Monoclinic HfNbW4Zr2Si8 from first principles

This crystal was derived from HfW2TiSi4 (Pm; itself made from TiSi by substitution) by replacing Ti by Zr, then replacing 50% of the Hf by Nb in an ordered pattern.

How was it computed?
r2SCAN: meta-GGA DFT (our DFT code), gave the structure
PBEsol: plane-wave DFT (our DFT code), relaxed for itself
PET-OMat-S: machine-learned potential, relaxed for itself
LDA: plane-wave DFT (VASP), at the r2SCAN geometry

Computing times, on virtual CPUs of a shared Intel Xeon (Granite Rapids) server
Method | k-points | One run
r2SCAN (our DFT code) | 5×8×3 | 3.7 min on 2 CPUs
r2SCAN (VASP) | 5×8×3 | not given
PBEsol (our DFT code) | 5×8×3 | 3.9 min on 1 CPU
LDA (VASP) | 5×8×3 | not given
r2SCAN+SOC (our DFT code) | 5×8×3 | 14 min on 4 CPUs
PET-OMat-S | n/a | under 1 s on 1 CPU
One run is the wall time to compute the 16-atom cell from scratch, at fixed geometry with those k-points, plus any analysis of its bands, orbitals and charges, which differs between methods.

The density of states is a broadened average over interpolated bands, and can be 20% or more from the value at the Fermi level itself.

Where are the atoms?
The crystal is monoclinic (Pm). Its primitive cell in extended XYZ format, in Å:
16
Lattice="-6.1869 0 0.1178 0 4.0382 0 0.1844 0 -9.8989" pbc="T T T"
Si -2.855 0 -5.751
Si -3.236 2.019 -9.056
Si -0.075 2.019 -8.136
Si -5.644 0 -6.708
Si -2.959 0 -0.663
Si -3.287 2.019 -4.15
Si -0.187 2.019 -3.107
Si -5.731 0 -1.586
Zr -0.983 2.019 -5.661
Zr -1.101 2.019 -0.633
Nb -1.935 0 -3.11
Hf -5.033 0 -4.161
W -1.844 0 -8.112
W -4.084 2.019 -6.677
W -4.886 0 -9.083
W -4.18 2.019 -1.653

What does the calculation predict?
Method | Formation energy (eV/atom) | Volume per atom (Å³) | Bulk modulus (GPa) | Density of states within 0.4 eV of E_F (states/eV per atom)
r2SCAN | −0.359 | 15.45 | n/a | 0.46
PBEsol | −0.437 | 15.27 | n/a | 0.51
PET-OMat-S | −0.373 | 15.59 | 182 | n/a
LDA | n/a | n/a | n/a | 0.52

It has no band gap in r2SCAN.

What is known of its stability?
At 0 K, PET-OMat-S finds a vibration that is very soft or unstable.